Relaxed structures: Tl2MnGeTe4

Biaxial strain was applied to Tl2MnGeTe4 in the (001) plane. Positive strain is tensile. The atoms and the rest of the lattice relaxed, so that the only stress is the imposed one.

Tl2MnGeTe4 (I-42m), spin-polarized, relaxed in PBEsol (GPAW):
{"group": "I-42m", "cell": {"a": 8.285, "c": 6.776}, "sites": [["Ge", "2a", 0, 0, 0], ["Mn", "2b", 0, 0, 0.5], ["Te", "8i", 0.1755, 0.1755, 0.2426], ["Tl", "4c", 0, 0.5, 0]]}

Tl2MnGeTe4 (I-42m), -2.4% biaxial strain in the (001) plane, spin-polarized, relaxed in PBEsol (GPAW):
{"group": "I-42m", "cell": {"a": 8.087, "c": 6.894}, "sites": [["Ge", "2a", 0, 0, 0], ["Mn", "2b", 0, 0, 0.5], ["Te", "8i", 0.1778, 0.1778, 0.2425], ["Tl", "4c", 0, 0.5, 0]]}

Tl2MnGeTe4 (I-42m), -1.2% biaxial strain in the (001) plane, spin-polarized, relaxed in PBEsol (GPAW):
{"group": "I-42m", "cell": {"a": 8.187, "c": 6.832}, "sites": [["Ge", "2a", 0, 0, 0], ["Mn", "2b", 0, 0, 0.5], ["Te", "8i", 0.1767, 0.1767, 0.2427], ["Tl", "4c", 0, 0.5, 0]]}

Tl2MnGeTe4 (I-42m), +1.2% biaxial strain in the (001) plane, spin-polarized, relaxed in PBEsol (GPAW):
{"group": "I-42m", "cell": {"a": 8.386, "c": 6.717}, "sites": [["Ge", "2a", 0, 0, 0], ["Mn", "2b", 0, 0, 0.5], ["Te", "8i", 0.1742, 0.1742, 0.2423], ["Tl", "4c", 0, 0.5, 0]]}

Tl2MnGeTe4 (I-42m), +2.4% biaxial strain in the (001) plane, spin-polarized, relaxed in PBEsol (GPAW):
{"group": "I-42m", "cell": {"a": 8.485, "c": 6.659}, "sites": [["Ge", "2a", 0, 0, 0], ["Mn", "2b", 0, 0, 0.5], ["Te", "8i", 0.1732, 0.1732, 0.2424], ["Tl", "4c", 0, 0.5, 0]]}

Tl2MnGeTe4 (I-42m), +2.4% biaxial strain in the (001) plane, other dimensions held, spin-polarized, relaxed in PBEsol (GPAW):
{"group": "I-42m", "cell": {"a": 8.485, "c": 6.773}, "sites": [["Ge", "2a", 0, 0, 0], ["Mn", "2b", 0, 0, 0.5], ["Te", "8i", 0.172, 0.172, 0.2413], ["Tl", "4c", 0, 0.5, 0]]}
